Trigonal Nb2Zr2CN3 from first principles

This crystal was built from Hf2Zr2CN3 (R-3m; itself made from Zr4CN3 by substitution) by replacing Hf by Nb.

How was it computed?
Structure relaxed by r2SCAN in the program VASP. Relaxed separately: PBEsol (Quantum ESPRESSO), the machine-learned potential PET-MAD-S 1.6 and LAK (VASP).

Computing times, on virtual CPUs of a shared Intel Xeon server
Method | k-points | One run
r2SCAN (VASP) | 13×13×13 | not given
PBEsol (Quantum ESPRESSO) | 13×13×13 | 2.1 min on 8 CPUs
LAK (VASP) | 13×13×13 | not given
PET-MAD-S 1.6 | n/a | under 1 s on 1 CPU
One run is the wall time to compute the 8-atom cell from scratch, at fixed geometry with those k-points, plus any analysis of its bands, orbitals and charges, which differs between methods.

A machine-learned potential finds that this structure, once disturbed, distorts and gains at least 10 meV per atom. The formation energy's elemental references include diamond-cubic C. The density of states is a broadened average over interpolated bands, and can be 20% or more from the value at the Fermi level itself.

Where are the atoms?
data_Nb2Zr2CN3
_symmetry_space_group_name_H-M 'R-3m'
_symmetry_Int_Tables_number 166
_cell_length_a 3.219
_cell_length_b 3.219
_cell_length_c 31.103
_cell_angle_alpha 90
_cell_angle_beta 90
_cell_angle_gamma 120
loop_
_atom_site_label
_atom_site_fract_x
_atom_site_fract_y
_atom_site_fract_z
C1 0 0 0
N1 0 0 0.245
N2 0 0 0.5
Zr1 0 0 0.376
Nb1 0 0 0.1292

What does the calculation predict?
Property | r2SCAN | PBEsol | PET-MAD-S 1.6 | LAK
Formation energy (eV/atom) | −1.364 | −1.344 | −1.377 | −1.246
Volume per atom (Å³) | 11.63 | 11.34 | 11.69 | 11.94
Bulk modulus (GPa) | n/a | n/a | 246 | n/a
Density of states at E_F (states/eV per atom) | 0.34 | 0.35 | n/a | 0.35

It has no band gap in r2SCAN, and the states at the Fermi level are mainly Nb d and Zr d.

What is known of its stability?
At 0 K, PET-MAD-S 1.6 finds it unstable, with imaginary vibration in a supercell of 32 atoms (down to 106i cm⁻¹).